Relaxed structures: LiInSi2O6

In LiInSi2O6, one Si atom in 8 was replaced by Al, Ga or Sb. All runs used one cell of 40 atoms, in which the atoms and the lattice relaxed.

LiInSi2O6 (C2/c), relaxed in PBEsol (VASP):
{"group": "C2/c", "cell": {"a": 9.815, "b": 9.121, "c": 5.41, "beta": 110.52}, "sites": [["In", "4e", 0, 0.1082, 0.25], ["Li", "4e", 0, 0.2416, 0.75], ["O", "8f", 0.1223, 0.0828, 0.6639], ["O", "8f", 0.1265, 0.2561, 0.1282], ["O", "8f", 0.1454, 0.479, 0.4571], ["Si", "8f", 0.1975, 0.4151, 0.2199]]}

Al substituting for Si in LiInSi2O6 (C2/c), 1 in 8, spin-polarized, relaxed in PBEsol (VASP):
40
Lattice="-3.0056 -4.5543 -5.1127 -3.0294 4.564 -5.1073 6.8438 4.5382 -5.0998" pbc="T T T"
O 0.833 2.206 -12.135
O 0.716 5.312 -11.917
In -0.616 3.577 -11.508
Si 2.265 5.346 -11.305
O 2.944 0.805 -11.086
O -2.119 2.245 -10.932
O 2.736 6.829 -10.871
O -2.516 -0.132 -10.021
O 2.277 4.416 -9.948
O -0.216 3.753 -9.383
Si 0.412 -0.761 -9.092
In 3.361 0.953 -8.951
Li -1.609 2.28 -8.932
Li 3.309 6.941 -8.948
Al -3.593 -0.731 -8.779
Si 1.336 3.761 -8.784
O 1.953 -0.761 -8.489
O 1.879 2.314 -8.335
O -0.542 -0.161 -7.889
O 4.41 4.355 -7.88
O 1.353 4.732 -7.461
O -3.568 0.184 -7.301
O -1.067 2.217 -6.976
O -1.151 5.29 -6.838
Si 4.4 5.325 -6.55
Si -0.527 0.769 -6.525
Li -2.455 -2.337 -6.385
Li 2.375 2.197 -6.388
In -2.55 3.581 -6.365
Si 0.4 5.319 -6.257
O 1.03 0.742 -5.944
O -1.456 0.171 -5.307
O 3.454 4.727 -5.337
O -2.009 -2.224 -4.446
O 2.874 2.34 -4.436
O -2.233 3.836 -4.303
Si -1.471 -0.785 -3.969
In 1.465 0.898 -3.832
O 0.077 -0.815 -3.371
O 0.018 2.247 -3.216

Ga substituting for Si in LiInSi2O6 (C2/c), 1 in 8, spin-polarized, relaxed in PBEsol (VASP):
40
Lattice="-3.0073 -4.5614 -5.1234 -3.0322 4.584 -5.1292 6.7964 4.557 -5.0908" pbc="T T T"
O 0.802 2.231 -12.147
O 0.674 5.33 -11.945
In -0.668 3.59 -11.522
Si 2.226 5.383 -11.352
O 2.883 0.796 -11.062
O -2.122 2.211 -10.898
O 2.658 6.86 -10.838
O 0.392 0.211 -10.441
O 2.267 4.365 -10.057
O -0.236 3.786 -9.411
Si 0.359 -0.746 -9.1
In 3.294 0.982 -8.934
Li -1.618 2.319 -8.934
Li 3.235 6.966 -8.936
Ga -3.561 -0.726 -8.834
Si 1.327 3.806 -8.839
O 1.894 -0.74 -8.478
O 1.844 2.373 -8.314
O -0.603 -0.161 -7.89
O 4.349 4.371 -7.859
O 1.358 4.873 -7.591
O -3.499 0.391 -7.398
O -1.086 2.235 -6.979
O -1.149 5.295 -6.849
Si -0.569 0.778 -6.527
Si 4.35 5.352 -6.536
Li 2.299 2.23 -6.374
In -2.581 3.589 -6.389
Li -2.461 -2.405 -6.339
Si 0.419 5.316 -6.311
O 0.988 0.735 -5.944
O -1.488 0.195 -5.292
O 0.573 4.25 -5.09
O -2.018 -2.221 -4.442
O 2.849 2.356 -4.44
O -2.278 3.853 -4.327
Si -1.491 -0.779 -3.966
In 1.454 0.912 -3.83
O 0.058 -0.797 -3.368
O 0.014 2.226 -3.083

Sb substituting for Si in LiInSi2O6 (C2/c), 1 in 8, spin-polarized, relaxed in PBEsol (VASP):
40
Lattice="-2.9831 -4.4907 -5.1886 -2.9914 4.5023 -5.1943 6.9111 4.4935 -5.2642" pbc="T T T"
O 0.914 2.208 -12.353
O 0.82 5.254 -12.182
In -0.565 3.519 -11.714
Si 2.324 5.313 -11.494
O 3.031 0.819 -11.265
O 2.827 6.789 -11.085
O -1.991 2.103 -11.005
O 2.355 4.351 -10.173
O -0.157 3.728 -9.585
Si 0.499 -0.759 -9.302
In 3.367 1.003 -9.107
Li -1.489 2.352 -9.08
Li 3.388 6.822 -9.114
Sb -3.289 -0.484 -9.022
Si 1.395 3.786 -9.002
O 2.014 -0.72 -8.637
O 1.917 2.372 -8.437
O -0.515 -0.176 -8.096
O 4.532 4.36 -8.082
O 1.437 4.945 -7.846
O -3.473 0.041 -7.138
O -1.125 2.131 -7.136
O -1.087 5.253 -6.985
Si -0.514 0.719 -6.668
Si 4.481 5.271 -6.701
Li -2.511 -2.262 -6.459
Li 2.277 2.28 -6.47
In -2.531 3.555 -6.488
Si 0.51 5.227 -6.531
O 1.043 0.708 -6.09
O 0.711 3.868 -5.605
O 3.538 4.658 -5.482
O -1.392 0.098 -5.416
O 2.955 2.283 -4.564
O -1.975 -2.233 -4.424
O -2.191 3.794 -4.384
Si -1.435 -0.767 -4.015
In 1.491 0.93 -3.933
O 0.11 -0.768 -3.418
O 0.019 2.219 -3.263
